Relaxed structures: Y2ScInN4

One point defect at a time was put into Y2ScInN4: Sc-on-Y antisite (site 1 of 2); Y vacancy (site 2 of 2); In interstitial. The perfect cell has 32 atoms. Its lattice was held, and the atoms relaxed.

A neutral Sc-on-Y antisite (site 1 of 2) in Y2ScInN4 (Pmm2), 32-atom cell, relaxed in r2SCAN:
{"group": "Fmm2", "cell": {"a": 9.587, "b": 13.408, "c": 13.295}, "sites": [["In", "4a", 0, 0, 0.2473], ["In", "4a", 0, 0, 0.7494], ["In", "8c", 0, 0.2497, 0.2479], ["N", "8b", 0.25, 0.25, 0.0058], ["N", "8b", 0.25, 0.25, 0.2428], ["N", "8c", 0, 0.1203, 0.8792], ["N", "8c", 0, 0.1209, 0.1235], ["N", "8c", 0, 0.1253, 0.3743], ["N", "8c", 0, 0.1253, 0.6282], ["N", "8d", 0.2445, 0, 0.0066], ["N", "8d", 0.2494, 0, 0.2424], ["Sc", "4a", 0, 0, 0.004], ["Sc", "16e", 0.2461, 0.1238, 0.1251], ["Y", "4a", 0, 0, 0.5047], ["Y", "8c", 0, 0.2489, 0.0037], ["Y", "16e", 0.2477, 0.1244, 0.8713]]}

A neutral Sc-on-Y antisite (site 1 of 2) in Y2ScInN4 (Pmm2), 32-atom cell, relaxed in PBEsol:
{"group": "Fmm2", "cell": {"a": 9.528, "b": 13.341, "c": 13.2}, "sites": [["In", "4a", 0, 0, 0.2475], ["In", "4a", 0, 0, 0.7494], ["In", "8c", 0, 0.2497, 0.248], ["N", "8b", 0.25, 0.25, 0.006], ["N", "8b", 0.25, 0.25, 0.2429], ["N", "8c", 0, 0.1201, 0.8804], ["N", "8c", 0, 0.1209, 0.1229], ["N", "8c", 0, 0.1253, 0.3755], ["N", "8c", 0, 0.1254, 0.6277], ["N", "8d", 0.2446, 0, 0.0067], ["N", "8d", 0.2494, 0, 0.2424], ["Sc", "4a", 0, 0, 0.0038], ["Sc", "16e", 0.2459, 0.1238, 0.1245], ["Y", "4a", 0, 0, 0.5047], ["Y", "8c", 0, 0.2491, 0.0037], ["Y", "16e", 0.2476, 0.1244, 0.871]]}

A neutral Sc-on-Y antisite (site 1 of 2) in Y2ScInN4 (Pmm2), 32-atom cell, relaxed in r2SCAN+D3(BJ)-ATM:
{"group": "Fmm2", "cell": {"a": 9.563, "b": 13.379, "c": 13.264}, "sites": [["In", "4a", 0, 0, 0.2473], ["In", "4a", 0, 0, 0.7495], ["In", "8c", 0, 0.2497, 0.2479], ["N", "8b", 0.25, 0.25, 0.0058], ["N", "8b", 0.25, 0.25, 0.2428], ["N", "8c", 0, 0.1203, 0.8792], ["N", "8c", 0, 0.1209, 0.1235], ["N", "8c", 0, 0.1253, 0.3743], ["N", "8c", 0, 0.1253, 0.6283], ["N", "8d", 0.2445, 0, 0.0066], ["N", "8d", 0.2495, 0, 0.2424], ["Sc", "4a", 0, 0, 0.004], ["Sc", "16e", 0.2461, 0.1238, 0.1251], ["Y", "4a", 0, 0, 0.5047], ["Y", "8c", 0, 0.2489, 0.0037], ["Y", "16e", 0.2477, 0.1244, 0.8713]]}

A neutral Y vacancy (site 2 of 2) in Y2ScInN4 (Pmm2), 32-atom cell, spin-polarized, relaxed in r2SCAN:
{"group": "Fmm2", "cell": {"a": 9.587, "b": 13.408, "c": 13.295}, "sites": [["In", "16e", 0.2465, 0.1236, 0.1239], ["N", "8b", 0.25, 0.25, 0.0019], ["N", "8b", 0.25, 0.25, 0.2498], ["N", "8c", 0, 0.1256, 0.8797], ["N", "8c", 0, 0.1257, 0.6195], ["N", "8c", 0, 0.1308, 0.1097], ["N", "8c", 0, 0.1316, 0.3922], ["N", "8d", 0.2366, 0, 0.7465], ["N", "8d", 0.2498, 0, 0.5024], ["Sc", "4a", 0, 0, 0.0099], ["Sc", "4a", 0, 0, 0.4993], ["Sc", "8c", 0, 0.2496, 0.5004], ["Y", "4a", 0, 0, 0.7469], ["Y", "8c", 0, 0.2425, 0.2452], ["Y", "16e", 0.2465, 0.1238, 0.3771]]}

A neutral Y vacancy (site 2 of 2) in Y2ScInN4 (Pmm2), 32-atom cell, spin-polarized, relaxed in PBEsol (doubtful):
{"group": "Fmm2", "cell": {"a": 9.528, "b": 13.341, "c": 13.2}, "sites": [["In", "16e", 0.2464, 0.1231, 0.1245], ["N", "8b", 0.25, 0.25, 0.0015], ["N", "8b", 0.25, 0.25, 0.251], ["N", "8c", 0, 0.1255, 0.8798], ["N", "8c", 0, 0.1257, 0.6195], ["N", "8c", 0, 0.1311, 0.1091], ["N", "8c", 0, 0.1316, 0.3923], ["N", "8d", 0.2378, 0, 0.7483], ["N", "8d", 0.25, 0, 0.5018], ["Sc", "4a", 0, 0, 0.0089], ["Sc", "4a", 0, 0, 0.4988], ["Sc", "8c", 0, 0.2496, 0.4999], ["Y", "4a", 0, 0, 0.7464], ["Y", "8c", 0, 0.2425, 0.2449], ["Y", "16e", 0.2464, 0.1235, 0.3766]]}

A neutral Y vacancy (site 2 of 2) in Y2ScInN4 (Pmm2), 32-atom cell, spin-polarized, relaxed in r2SCAN+D3(BJ)-ATM:
{"group": "Fmm2", "cell": {"a": 9.563, "b": 13.379, "c": 13.264}, "sites": [["In", "16e", 0.2464, 0.1235, 0.124], ["N", "8b", 0.25, 0.25, 0.002], ["N", "8b", 0.25, 0.25, 0.2498], ["N", "8c", 0, 0.1255, 0.8798], ["N", "8c", 0, 0.1257, 0.6195], ["N", "8c", 0, 0.1307, 0.1098], ["N", "8c", 0, 0.1315, 0.392], ["N", "8d", 0.2369, 0, 0.7465], ["N", "8d", 0.2498, 0, 0.5024], ["Sc", "4a", 0, 0, 0.0098], ["Sc", "4a", 0, 0, 0.4992], ["Sc", "8c", 0, 0.2496, 0.5004], ["Y", "4a", 0, 0, 0.7469], ["Y", "8c", 0, 0.2424, 0.2453], ["Y", "16e", 0.2465, 0.1237, 0.377]]}

A neutral In interstitial in Y2ScInN4 (Pmm2), 32-atom cell, relaxed in r2SCAN:
33
Lattice="0 4.7936 6.6477 0 -4.7936 6.6477 6.7039 -4.7936 0" pbc="T T T"
N 5.205 -4.875 1.732
Sc 0.263 -1.447 1.746
N 3.55 -2.46 3.249
In 3.342 -0.016 3.332
In 0.018 0.385 3.567
Y 1.718 -2.39 4.84
Y 5.056 -7.14 4.887
N 1.717 -4.8 4.958
N 5.042 -4.791 5.007
Y 5.009 -2.399 4.966
N 1.71 0.016 5.021
Y 1.723 2.424 5.072
Y 6.676 -9.364 6.409
N 3.74 -7.357 6.64
Y 3.275 -4.893 6.74
N 3.302 -2.495 6.699
N 6.439 -2.398 6.663
N 0.091 -2.325 6.682
Y 3.483 -0.141 6.655
Y 0.044 0.028 6.738
In 2.331 1.98 8.203
Sc 5.19 -7.178 8.29
N 5.003 -4.868 8.321
Sc 4.714 -2.691 8.286
Sc 1.664 -2.404 8.308
N 1.824 -0.171 8.362
N 1.584 -4.567 8.45
N 6.614 -2.615 9.929
N 3.324 -2.439 9.903
N 0.059 -2.289 9.922
In 0.037 -0.039 9.92
In 3.467 -0.143 9.996
N 5.021 -4.821 11.549

A neutral In interstitial in Y2ScInN4 (Pmm2), 32-atom cell, relaxed in PBEsol:
33
Lattice="0 4.764 6.5999 0 -4.764 6.5999 6.6704 -4.764 0" pbc="T T T"
N 5.176 -4.847 1.709
N 3.569 -2.447 3.231
In 3.328 -0.023 3.308
In 0.014 0.38 3.561
Y 1.706 -2.368 4.793
Y 5.026 -7.098 4.867
N 1.721 -4.759 4.916
Y 4.986 -2.38 4.946
N 5.017 -4.762 4.996
N 1.708 0.013 4.991
Y 6.658 -9.306 6.356
N 3.667 -7.285 6.59
N 3.295 -2.472 6.648
N 6.472 -2.386 6.599
N 0.084 -2.311 6.619
Y 3.459 -0.132 6.611
Y 3.268 -4.854 6.679
Y 0.044 0.026 6.691
Sc 5.165 -7.137 8.235
Sc 4.688 -2.682 8.247
Sc 1.657 -2.393 8.237
In 2.309 1.965 8.181
N 4.979 -4.846 8.256
N 1.803 -0.174 8.293
Sc 0.241 3.339 8.329
N 1.575 -4.552 8.358
N 6.547 -2.598 9.846
N 3.298 -2.432 9.829
N 0.067 -2.28 9.842
In 3.453 -0.149 9.932
In 0.032 -0.042 9.85
N 4.998 -4.787 11.482
Y 1.714 -2.355 11.619

A neutral In interstitial in Y2ScInN4 (Pmm2), 32-atom cell, relaxed in r2SCAN+D3(BJ)-ATM:
33
Lattice="0 4.7817 6.632 0 -4.7817 6.632 6.6897 -4.7817 0" pbc="T T T"
N 5.193 -4.861 1.729
Sc 0.26 -1.44 1.74
N 3.541 -2.453 3.24
In 3.336 -0.017 3.323
In 0.019 0.382 3.562
Y 1.715 -2.383 4.828
Y 5.046 -7.123 4.875
N 1.714 -4.787 4.943
N 5.031 -4.779 4.997
Y 4.998 -2.393 4.953
N 1.707 0.016 5.011
Y 1.72 2.418 5.06
Y 6.664 -9.342 6.392
N 3.731 -7.339 6.623
N 6.424 -2.393 6.647
Y 3.476 -0.141 6.639
Y 3.268 -4.882 6.724
N 3.294 -2.489 6.683
N 0.091 -2.32 6.666
Y 0.043 0.028 6.723
In 2.322 1.976 8.182
Sc 5.18 -7.163 8.271
N 4.993 -4.857 8.302
Sc 4.706 -2.684 8.266
Sc 1.662 -2.398 8.289
N 1.819 -0.17 8.342
N 1.583 -4.557 8.432
N 6.601 -2.606 9.904
N 3.316 -2.433 9.88
N 0.059 -2.284 9.898
In 0.037 -0.039 9.896
In 3.458 -0.142 9.974
N 5.011 -4.809 11.52
